Relaxed structures: Cd4Hg2S5Se

In Cd4Hg2S5Se, one S atom in 15 (site 1 of 5) was replaced by Cl or Te. All runs used one cell of 36 atoms, in which the atoms and the lattice relaxed.

Cd4Hg2S5Se (Cm), relaxed in PBEsol:
{"group": "Cm", "cell": {"a": 15.364, "b": 4.164, "c": 9.905, "beta": 105.29}, "sites": [["Cd", "2a", 0.0522, 0, 0.6177], ["Cd", "2a", 0.1101, 0, 0.2116], ["Cd", "2a", 0.2216, 0.5, 0.9437], ["Cd", "2a", 0.3889, 0, 0.277], ["Hg", "2a", 0.2843, 0.5, 0.5575], ["Hg", "2a", 0.4434, 0, 0.8919], ["S", "2a", 0.0144, 0.5, 0.1534], ["S", "2a", 0.0691, 0.5, 0.7665], ["S", "2a", 0.2378, 0, 0.0943], ["S", "2a", 0.3475, 0.5, 0.8216], ["S", "2a", 0.406, 0.5, 0.427], ["Se", "2a", 0.1787, 0, 0.4837]]}

Cl substituting for S (site 1 of 5) in Cd4Hg2S5Se (Cm), 1 in 15, relaxed in PBEsol:
36
Lattice="7.7364 -6.2894 -0.006 -7.7364 -6.2894 0.006 2.6163 0 -9.5991" pbc="T T T"
Cd -1.103 -6.289 -9.172
Cd 6.762 -8.396 -9.046
Cd 6.762 -4.183 -9.046
Hg 3.679 -6.289 -8.767
Hg 3.208 -10.497 -8.606
Hg 3.208 -2.082 -8.606
S -3.25 -6.289 -7.879
S 4.509 -8.438 -7.848
S 4.509 -4.141 -7.848
S 0.938 -10.489 -7.376
S 0.938 -2.089 -7.376
Cl 0.853 -6.289 -7.314
Cd 8.543 -6.289 -5.942
Cd 0.78 -8.55 -5.81
Cd 0.78 -4.028 -5.81
Hg -2.988 -6.289 -5.356
Hg 4.833 -8.373 -5.312
Hg 4.833 -4.205 -5.312
Se -1.527 -8.357 -4.631
Se 6.256 -6.289 -4.636
Se -1.527 -4.221 -4.631
S 2.588 -8.38 -4.087
S -5.183 -6.289 -4.088
S 2.588 -4.199 -4.087
Cd 2.435 -10.484 -2.662
Cd 2.419 -6.289 -2.662
Cd 2.435 -2.095 -2.662
Cd -1.145 -8.407 -2.034
Cd 6.558 -6.289 -2.028
Cd -1.145 -4.172 -2.034
S 0.164 -10.494 -1.501
S 0.14 -6.289 -1.488
S 0.164 -2.085 -1.501
S -3.426 -8.397 -0.911
S 4.277 -6.289 -0.896
S -3.426 -4.181 -0.911

Te substituting for S (site 1 of 5) in Cd4Hg2S5Se (Cm), 1 in 15, relaxed in PBEsol:
36
Lattice="7.7247 -6.2845 -0.0093 -7.7247 -6.2845 0.0093 2.6165 0 -9.6163" pbc="T T T"
Cd -1.12 -6.285 -9.178
Cd 6.812 -8.391 -9.096
Cd 6.812 -4.178 -9.096
Hg 3.362 -6.285 -8.67
Hg 3.193 -10.436 -8.581
Hg 3.193 -2.133 -8.581
S 4.565 -8.403 -7.923
S -3.299 -6.285 -7.901
S 4.565 -4.166 -7.923
S 0.943 -10.514 -7.366
S 0.943 -2.055 -7.366
Te 0.942 -6.285 -7.347
Cd 8.542 -6.285 -5.924
Cd 0.765 -8.557 -5.796
Cd 0.765 -4.012 -5.796
Hg 4.767 -8.353 -5.394
Hg -2.893 -6.285 -5.395
Hg 4.767 -4.216 -5.394
Se 6.224 -6.285 -4.658
Se -1.559 -8.408 -4.606
Se -1.559 -4.161 -4.606
S 2.595 -8.403 -4.076
S -5.132 -6.285 -4.105
S 2.595 -4.166 -4.076
Cd 2.439 -10.491 -2.666
Cd 2.472 -6.285 -2.692
Cd 2.439 -2.078 -2.666
Cd -1.142 -8.37 -2.012
Cd 6.577 -6.285 -2.044
Cd -1.142 -4.199 -2.012
S 0.175 -10.474 -1.476
S 0.213 -6.285 -1.534
S 0.175 -2.095 -1.476
S -3.434 -8.391 -0.929
S 4.306 -6.285 -0.914
S -3.434 -4.178 -0.929
